Crystal record: Mg3Pt2Sn4 (C2/m)

Mg3Pt2Sn4 was modelled from Mg3Pt2Ga4 (C2/m) by replacing Ga by Sn.

Method
VASP relaxed the cell in r2SCAN, with PBE PAW potentials (Mg, Sn_d, Pt), a 450 eV cutoff, Gaussian smearing of 0.1 eV. A copy was also relaxed with BEEF-vdW (VASP).

Computing times, on virtual CPUs of a shared Intel Xeon server
Method | k-points | One run
r2SCAN (VASP) | 9×9×5 | not given
r2SCAN (GPAW) | 9×9×5 | 8.4 min on 8 CPUs
BEEF-vdW (VASP) | 9×9×5 | not given
TPSS (VASP) | 9×9×5 | not given
One run is the wall time to compute the 9-atom cell from scratch, at fixed geometry with those k-points, plus any analysis of its bands, orbitals and charges, which differs between methods.

A machine-learned potential finds that this structure, once disturbed, distorts and gains at least 79 meV per atom. BEEF-vdW is a GGA with nonlocal correlation for dispersion forces, fitted with surface chemistry in mind. The density of states is a broadened average over interpolated bands, and can be 20% or more from the value at the Fermi level itself.

Properties
Property | r2SCAN | BEEF-vdW
Formation energy (eV/atom) | −0.348 | −0.299
Volume per atom (Å³) | 20.95 | 22.09
Density of states at E_F (states/eV per atom) | 0.32 | 0.44

It has no band gap in r2SCAN, and the states at the Fermi level are mainly Sn p and Pt d. The machine-learned potential SevenNet-0 has no result, as it relaxes the crystal to another structure.

Structure
data_Mg3Pt2Sn4
_symmetry_space_group_name_H-M 'C2/m'
_symmetry_Int_Tables_number 12
_cell_length_a 10.057
_cell_length_b 4.998
_cell_length_c 8.478
_cell_angle_alpha 90
_cell_angle_beta 117.79
_cell_angle_gamma 90
loop_
_atom_site_label
_atom_site_fract_x
_atom_site_fract_y
_atom_site_fract_z
Mg1 0 0 0
Mg2 0.3517 0 0.3379
Sn1 0.1022 0 0.4211
Sn2 0.6786 0 0.0208
Pt1 0.604 0 0.2908